Relaxed structures: Ge4SiC3

Hydrostatic pressure was applied to Ge4SiC3. The atoms and the lattice relaxed at each pressure.

Ge4SiC3 (Pmm2), unstable to distortion according to a learned potential, relaxed in r2SCAN+rVV10 (VASP):
{"group": "Pmm2", "cell": {"a": 3.367, "b": 6.944, "c": 5.957}, "sites": [["C", "1a", 0, 0, 0.9952], ["C", "1b", 0, 0.5, 0.6553], ["C", "1d", 0.5, 0.5, 0.1742], ["Ge", "1a", 0, 0, 0.2943], ["Ge", "1b", 0, 0.5, 0.9973], ["Ge", "1c", 0.5, 0, 0.5118], ["Ge", "1c", 0.5, 0, 0.8734], ["Si", "1d", 0.5, 0.5, 0.4984]]}

Ge4SiC3 (Pmm2), unstable to distortion according to a learned potential, relaxed in rev-vdW-DF2 (VASP):
{"group": "Pmm2", "cell": {"a": 3.389, "b": 6.914, "c": 5.998}, "sites": [["C", "1a", 0, 0, 0.9974], ["C", "1b", 0, 0.5, 0.6528], ["C", "1d", 0.5, 0.5, 0.1724], ["Ge", "1a", 0, 0, 0.2962], ["Ge", "1b", 0, 0.5, 0.9952], ["Ge", "1c", 0.5, 0, 0.514], ["Ge", "1c", 0.5, 0, 0.8758], ["Si", "1d", 0.5, 0.5, 0.4962]]}

Ge4SiC3 (Pmm2), at 2 GPa, relaxed in r2SCAN+rVV10 (VASP):
{"group": "Pmm2", "cell": {"a": 3.358, "b": 6.563, "c": 5.937}, "sites": [["C", "1a", 0, 0, 0.0001], ["C", "1b", 0, 0.5, 0.6508], ["C", "1d", 0.5, 0.5, 0.1686], ["Ge", "1a", 0, 0, 0.2993], ["Ge", "1b", 0, 0.5, 0.9915], ["Ge", "1c", 0.5, 0, 0.5171], ["Ge", "1c", 0.5, 0, 0.8791], ["Si", "1d", 0.5, 0.5, 0.4935]]}

Ge4SiC3 (Pmm2), at 2 GPa, relaxed in rev-vdW-DF2 (VASP):
{"group": "Pmm2", "cell": {"a": 3.379, "b": 6.519, "c": 5.978}, "sites": [["C", "1a", 0, 0, 0.0019], ["C", "1b", 0, 0.5, 0.6487], ["C", "1d", 0.5, 0.5, 0.1672], ["Ge", "1a", 0, 0, 0.3007], ["Ge", "1b", 0, 0.5, 0.9898], ["Ge", "1c", 0.5, 0, 0.5189], ["Ge", "1c", 0.5, 0, 0.8811], ["Si", "1d", 0.5, 0.5, 0.4917]]}

Ge4SiC3 (Pmm2), at 4 GPa, relaxed in r2SCAN+rVV10 (VASP):
{"group": "Pmm2", "cell": {"a": 3.352, "b": 6.312, "c": 5.919}, "sites": [["C", "1a", 0, 0, 0.0047], ["C", "1b", 0, 0.5, 0.6463], ["C", "1d", 0.5, 0.5, 0.1632], ["Ge", "1a", 0, 0, 0.3041], ["Ge", "1b", 0, 0.5, 0.9861], ["Ge", "1c", 0.5, 0, 0.5221], ["Ge", "1c", 0.5, 0, 0.8847], ["Si", "1d", 0.5, 0.5, 0.4888]]}

Ge4SiC3 (Pmm2), at 4 GPa, relaxed in rev-vdW-DF2 (VASP):
{"group": "Pmm2", "cell": {"a": 3.379, "b": 6.199, "c": 5.955}, "sites": [["C", "1a", 0, 0, 0.0112], ["C", "1b", 0, 0.5, 0.6394], ["C", "1d", 0.5, 0.5, 0.1567], ["Ge", "1a", 0, 0, 0.3105], ["Ge", "1b", 0, 0.5, 0.9791], ["Ge", "1c", 0.5, 0, 0.529], ["Ge", "1c", 0.5, 0, 0.8923], ["Si", "1d", 0.5, 0.5, 0.4819]]}

Ge4SiC3 (Pmm2), at 8 GPa, relaxed in r2SCAN+rVV10 (VASP):
{"group": "Pmm2", "cell": {"a": 3.352, "b": 5.886, "c": 5.883}, "sites": [["C", "1a", 0, 0, 0.0173], ["C", "1b", 0, 0.5, 0.6337], ["C", "1d", 0.5, 0.5, 0.1485], ["Ge", "1a", 0, 0, 0.3172], ["Ge", "1b", 0, 0.5, 0.9717], ["Ge", "1c", 0.5, 0, 0.5359], ["Ge", "1c", 0.5, 0, 0.9006], ["Si", "1d", 0.5, 0.5, 0.475]]}

Ge4SiC3 (Pmm2), at 8 GPa, relaxed in rev-vdW-DF2 (VASP):
{"group": "Pmm2", "cell": {"a": 3.376, "b": 5.815, "c": 5.92}, "sites": [["C", "1a", 0, 0, 0.0218], ["C", "1b", 0, 0.5, 0.6288], ["C", "1d", 0.5, 0.5, 0.1441], ["Ge", "1a", 0, 0, 0.3216], ["Ge", "1b", 0, 0.5, 0.967], ["Ge", "1c", 0.5, 0, 0.5408], ["Ge", "1c", 0.5, 0, 0.9062], ["Si", "1d", 0.5, 0.5, 0.4697]]}
